Computed properties of CuPd6Sb2 (P-62m)

This crystal was modelled from CuIn6Sb2 (P-62m) by replacing In by Pd.

Method
r2SCAN: meta-GGA DFT (VASP), gave the structure
PBEsol: plane-wave DFT (GPAW), relaxed for itself
PET-OMat-S: machine-learned potential, relaxed for itself
LDA: plane-wave DFT (VASP), at the r2SCAN geometry

Computing times, on virtual CPUs of a shared Intel Xeon server
Method | k-points | One run
r2SCAN (VASP) | 5×5×7 | not given
PBEsol (GPAW) | 5×5×7 | 2.4 min on 2 CPUs
LDA (VASP) | 5×5×7 | not given
PET-OMat-S | n/a | under 1 s on 1 CPU
One run is the wall time to compute the 9-atom cell from scratch, at fixed geometry with those k-points, plus any analysis of its bands, orbitals and charges, which differs between methods.

The cell's proportions changed by 23% as it relaxed. In a related crystal, the density of states at E_F still moved on a denser k-mesh. The density of states is a broadened average over interpolated bands, and can be 20% or more from the value at the Fermi level itself.

Structure
data_CuPd6Sb2
_symmetry_space_group_name_H-M 'P-62m'
_symmetry_Int_Tables_number 189
_cell_length_a 7.196
_cell_length_b 7.196
_cell_length_c 3.26
_cell_angle_alpha 90
_cell_angle_beta 90
_cell_angle_gamma 120
loop_
_atom_site_label
_atom_site_fract_x
_atom_site_fract_y
_atom_site_fract_z
Cu1 0 0 0
Pd1 0 0.6242 0
Pd2 0 0.2758 0.5
Sb1 0.3333 0.6667 0.5

Stability
At 0 K, PET-OMat-S finds no imaginary vibration in a supercell of 36 atoms.

Properties
Property | Method and value
Formation energy (eV/atom) | r2SCAN gives −0.304, PBEsol gives −0.305, PET-OMat-S gives −0.313
Volume per atom (Å³) | r2SCAN gives 16.25, PBEsol gives 15.79, PET-OMat-S gives 16.59
Bulk modulus (GPa) | PET-OMat-S gives 130
Density of states at E_F (states/eV per atom) | r2SCAN gives 0.47, PBEsol gives 0.50, LDA gives 0.53

It has no band gap in r2SCAN.